Relaxed structures: YNi2Mg3

In YNi2Mg3, every Ni atom was replaced by Co or Pd. Each began in the structure of YNi2Mg3, and the atoms and the lattice relaxed within its symmetry.

YNi2Mg3 (P6/mmm), unstable to distortion according to a learned potential, relaxed in r2SCAN (our DFT code):
{"group": "P6/mmm", "cell": {"a": 5.581, "c": 4.115}, "sites": [["Mg", "3g", 0, 0.5, 0.5], ["Ni", "2c", "1/3", "2/3", 0], ["Y", "1a", 0, 0, 0]]}

YNi2Mg3 (P6/mmm), unstable to distortion according to a learned potential, relaxed in PBEsol (our DFT code):
{"group": "P6/mmm", "cell": {"a": 5.531, "c": 4.108}, "sites": [["Mg", "3g", 0, 0.5, 0.5], ["Ni", "2c", "1/3", "2/3", 0], ["Y", "1a", 0, 0, 0]]}

YNi2Mg3 (P6/mmm), unstable to distortion according to a learned potential, relaxed in optB86b-vdW (VASP):
{"group": "P6/mmm", "cell": {"a": 5.569, "c": 4.112}, "sites": [["Mg", "3g", 0, 0.5, 0.5], ["Ni", "2c", "1/3", "2/3", 0], ["Y", "1a", 0, 0, 0]]}

YNi2Mg3 (P6/mmm), unstable to distortion according to a learned potential, relaxed in r2SCAN-L (VASP):
{"group": "P6/mmm", "cell": {"a": 5.556, "c": 4.11}, "sites": [["Mg", "3g", 0, 0.5, 0.5], ["Ni", "2c", "1/3", "2/3", 0], ["Y", "1a", 0, 0, 0]]}

YNi2Mg3 (P6/mmm), unstable to distortion according to a learned potential, relaxed in HSE03 (our DFT code):
{"group": "P6/mmm", "cell": {"a": 5.644, "c": 4.057}, "sites": [["Mg", "3g", 0, 0.5, 0.5], ["Ni", "2c", "1/3", "2/3", 0], ["Y", "1a", 0, 0, 0]]}

YNi2Mg3 (P6/mmm), unstable to distortion according to a learned potential, relaxed in HSE06 (our DFT code):
{"group": "P6/mmm", "cell": {"a": 5.639, "c": 4.056}, "sites": [["Mg", "3g", 0, 0.5, 0.5], ["Ni", "2c", "1/3", "2/3", 0], ["Y", "1a", 0, 0, 0]]}

YCo2Mg3 (P6/mmm), spin-polarized, unstable to distortion according to a learned potential, relaxed in PBEsol (our DFT code):
{"group": "P6/mmm", "cell": {"a": 5.489, "c": 4.137}, "sites": [["Co", "2c", "1/3", "2/3", 0], ["Mg", "3g", 0, 0.5, 0.5], ["Y", "1a", 0, 0, 0]]}

YCo2Mg3 (P6/mmm), spin-polarized, unstable to distortion according to a learned potential, relaxed in optB86b-vdW (VASP):
{"group": "P6/mmm", "cell": {"a": 5.527, "c": 4.132}, "sites": [["Co", "2c", "1/3", "2/3", 0], ["Mg", "3g", 0, 0.5, 0.5], ["Y", "1a", 0, 0, 0]]}

YCo2Mg3 (P6/mmm), spin-polarized, unstable to distortion according to a learned potential, relaxed in HSE03 (our DFT code):
{"group": "P6/mmm", "cell": {"a": 5.667, "c": 4.243}, "sites": [["Co", "2c", "1/3", "2/3", 0], ["Mg", "3g", 0, 0.5, 0.5], ["Y", "1a", 0, 0, 0]]}

YCo2Mg3 (P6/mmm), spin-polarized, unstable to distortion according to a learned potential, relaxed in HSE06 (our DFT code):
{"group": "P6/mmm", "cell": {"a": 5.665, "c": 4.241}, "sites": [["Co", "2c", "1/3", "2/3", 0], ["Mg", "3g", 0, 0.5, 0.5], ["Y", "1a", 0, 0, 0]]}

YPd2Mg3 (P6/mmm), relaxed in PBEsol (our DFT code):
{"group": "P6/mmm", "cell": {"a": 5.611, "c": 4.304}, "sites": [["Mg", "3g", 0, 0.5, 0.5], ["Pd", "2c", "1/3", "2/3", 0], ["Y", "1a", 0, 0, 0]]}

YPd2Mg3 (P6/mmm), relaxed in optB86b-vdW (VASP):
{"group": "P6/mmm", "cell": {"a": 5.645, "c": 4.31}, "sites": [["Mg", "3g", 0, 0.5, 0.5], ["Pd", "2c", "1/3", "2/3", 0], ["Y", "1a", 0, 0, 0]]}

YPd2Mg3 (P6/mmm), relaxed in r2SCAN-L (VASP):
{"group": "P6/mmm", "cell": {"a": 5.648, "c": 4.324}, "sites": [["Mg", "3g", 0, 0.5, 0.5], ["Pd", "2c", "1/3", "2/3", 0], ["Y", "1a", 0, 0, 0]]}

YPd2Mg3 (P6/mmm), relaxed in HSE03 (our DFT code):
{"group": "P6/mmm", "cell": {"a": 5.708, "c": 4.284}, "sites": [["Mg", "3g", 0, 0.5, 0.5], ["Pd", "2c", "1/3", "2/3", 0], ["Y", "1a", 0, 0, 0]]}

YPd2Mg3 (P6/mmm), relaxed in HSE06 (our DFT code):
{"group": "P6/mmm", "cell": {"a": 5.709, "c": 4.276}, "sites": [["Mg", "3g", 0, 0.5, 0.5], ["Pd", "2c", "1/3", "2/3", 0], ["Y", "1a", 0, 0, 0]]}

YPd2Mg3 (P6/mmm), held on the lattice of YNi2Mg3, relaxed in r2SCAN (our DFT code):
{"group": "P6/mmm", "cell": {"a": 5.581, "c": 4.115}, "sites": [["Mg", "3g", 0, 0.5, 0.5], ["Pd", "2c", "1/3", "2/3", 0], ["Y", "1a", 0, 0, 0]]}

YPd2Mg3 (P6/mmm), held on the lattice of YNi2Mg3, relaxed in PBEsol (our DFT code):
{"group": "P6/mmm", "cell": {"a": 5.531, "c": 4.108}, "sites": [["Mg", "3g", 0, 0.5, 0.5], ["Pd", "2c", "1/3", "2/3", 0], ["Y", "1a", 0, 0, 0]]}

YPd2Mg3 (P6/mmm), held on the lattice of YNi2Mg3, relaxed in optB86b-vdW (VASP):
{"group": "P6/mmm", "cell": {"a": 5.57, "c": 4.112}, "sites": [["Mg", "3g", 0, 0.5, 0.5], ["Pd", "2c", "1/3", "2/3", 0], ["Y", "1a", 0, 0, 0]]}

YPd2Mg3 (P6/mmm), held on the lattice of YNi2Mg3, relaxed in r2SCAN-L (VASP):
{"group": "P6/mmm", "cell": {"a": 5.556, "c": 4.11}, "sites": [["Mg", "3g", 0, 0.5, 0.5], ["Pd", "2c", "1/3", "2/3", 0], ["Y", "1a", 0, 0, 0]]}

YPd2Mg3 (P6/mmm), held on the lattice of YNi2Mg3, relaxed in HSE03 (our DFT code):
{"group": "P6/mmm", "cell": {"a": 5.644, "c": 4.057}, "sites": [["Mg", "3g", 0, 0.5, 0.5], ["Pd", "2c", "1/3", "2/3", 0], ["Y", "1a", 0, 0, 0]]}

YPd2Mg3 (P6/mmm), held on the lattice of YNi2Mg3, relaxed in HSE06 (our DFT code):
{"group": "P6/mmm", "cell": {"a": 5.639, "c": 4.056}, "sites": [["Mg", "3g", 0, 0.5, 0.5], ["Pd", "2c", "1/3", "2/3", 0], ["Y", "1a", 0, 0, 0]]}
